Relaxed structures: MoMnFeAl

In MoMnFeAl, one Mn atom in 8 was replaced by Ti, Cu or Cd. All runs used one cell of 32 atoms, in which the atoms and the lattice relaxed.

MoMnFeAl (F-43m), relaxed in r2SCAN (VASP):
{"group": "F-43m", "cell": {"a": 5.816}, "sites": [["Al", "4b", 0, 0, 0.5], ["Fe", "4c", 0.25, 0.25, 0.25], ["Mn", "4d", 0.25, 0.25, 0.75], ["Mo", "4a", 0, 0, 0]]}

Ti substituting for Mn in MoMnFeAl (F-43m), 1 in 8, spin-polarized, relaxed in r2SCAN (VASP):
{"group": "F-43m", "cell": {"a": 12.115}, "sites": [["Al", "16e", 0.1233, 0.1233, 0.8767], ["Al", "16e", 0.1253, 0.1253, 0.3747], ["Fe", "4a", 0, 0, 0], ["Fe", "4b", 0, 0, 0.5], ["Fe", "24g", 0.0002, 0.25, 0.75], ["Mn", "4c", 0.25, 0.25, 0.25], ["Mn", "24f", 0, 0, 0.25], ["Mo", "16e", 0.1245, 0.1245, 0.1245], ["Mo", "16e", 0.1245, 0.1245, 0.6245], ["Ti", "4d", 0.25, 0.25, 0.75]]}

Ti substituting for Mn in MoMnFeAl (F-43m), 1 in 8, spin-polarized, relaxed in PBEsol (VASP):
{"group": "F-43m", "cell": {"a": 11.647}, "sites": [["Al", "16e", 0.1214, 0.1214, 0.8786], ["Al", "16e", 0.126, 0.126, 0.374], ["Fe", "4a", 0, 0, 0], ["Fe", "4b", 0, 0, 0.5], ["Fe", "24g", 0.0011, 0.25, 0.75], ["Mn", "4c", 0.25, 0.25, 0.25], ["Mn", "24f", 0, 0, 0.2497], ["Mo", "16e", 0.1223, 0.1223, 0.6223], ["Mo", "16e", 0.1256, 0.1256, 0.1256], ["Ti", "4d", 0.25, 0.25, 0.75]]}

Cu substituting for Mn in MoMnFeAl (F-43m), 1 in 8, relaxed in r2SCAN (VASP):
{"group": "F-43m", "cell": {"a": 11.649}, "sites": [["Al", "16e", 0.1255, 0.1255, 0.8745], ["Al", "16e", 0.1258, 0.1258, 0.3742], ["Cu", "4d", 0.25, 0.25, 0.75], ["Fe", "4a", 0, 0, 0], ["Fe", "4b", 0, 0, 0.5], ["Fe", "24g", 0.0002, 0.25, 0.75], ["Mn", "4c", 0.25, 0.25, 0.25], ["Mn", "24f", 0, 0, 0.2499], ["Mo", "16e", 0.1228, 0.1228, 0.6228], ["Mo", "16e", 0.1251, 0.1251, 0.1251]]}

Cu substituting for Mn in MoMnFeAl (F-43m), 1 in 8, relaxed in PBEsol (VASP):
{"group": "F-43m", "cell": {"a": 11.603}, "sites": [["Al", "16e", 0.1256, 0.1256, 0.8744], ["Al", "16e", 0.1259, 0.1259, 0.3741], ["Cu", "4d", 0.25, 0.25, 0.75], ["Fe", "4a", 0, 0, 0], ["Fe", "4b", 0, 0, 0.5], ["Fe", "24g", 0.0003, 0.25, 0.75], ["Mn", "4c", 0.25, 0.25, 0.25], ["Mn", "24f", 0, 0, 0.2499], ["Mo", "16e", 0.1225, 0.1225, 0.6225], ["Mo", "16e", 0.1251, 0.1251, 0.1251]]}

Cd substituting for Mn in MoMnFeAl (F-43m), 1 in 8, relaxed in r2SCAN (VASP):
{"group": "F-43m", "cell": {"a": 11.726}, "sites": [["Al", "16e", 0.1212, 0.1212, 0.8788], ["Al", "16e", 0.1267, 0.1267, 0.3733], ["Cd", "4d", 0.25, 0.25, 0.75], ["Fe", "4a", 0, 0, 0], ["Fe", "4b", 0, 0, 0.5], ["Fe", "24g", 0.0008, 0.25, 0.25], ["Mn", "4c", 0.25, 0.25, 0.25], ["Mn", "24f", 0, 0, 0.2501], ["Mo", "16e", 0.1193, 0.1193, 0.6193], ["Mo", "16e", 0.1258, 0.1258, 0.1258]]}

Cd substituting for Mn in MoMnFeAl (F-43m), 1 in 8, relaxed in PBEsol (VASP):
{"group": "F-43m", "cell": {"a": 11.678}, "sites": [["Al", "16e", 0.1212, 0.1212, 0.8788], ["Al", "16e", 0.1268, 0.1268, 0.3732], ["Cd", "4d", 0.25, 0.25, 0.75], ["Fe", "4a", 0, 0, 0], ["Fe", "4b", 0, 0, 0.5], ["Fe", "24g", 0.0006, 0.25, 0.25], ["Mn", "4c", 0.25, 0.25, 0.25], ["Mn", "24f", 0, 0, 0.2503], ["Mo", "16e", 0.119, 0.119, 0.619], ["Mo", "16e", 0.1258, 0.1258, 0.1258]]}
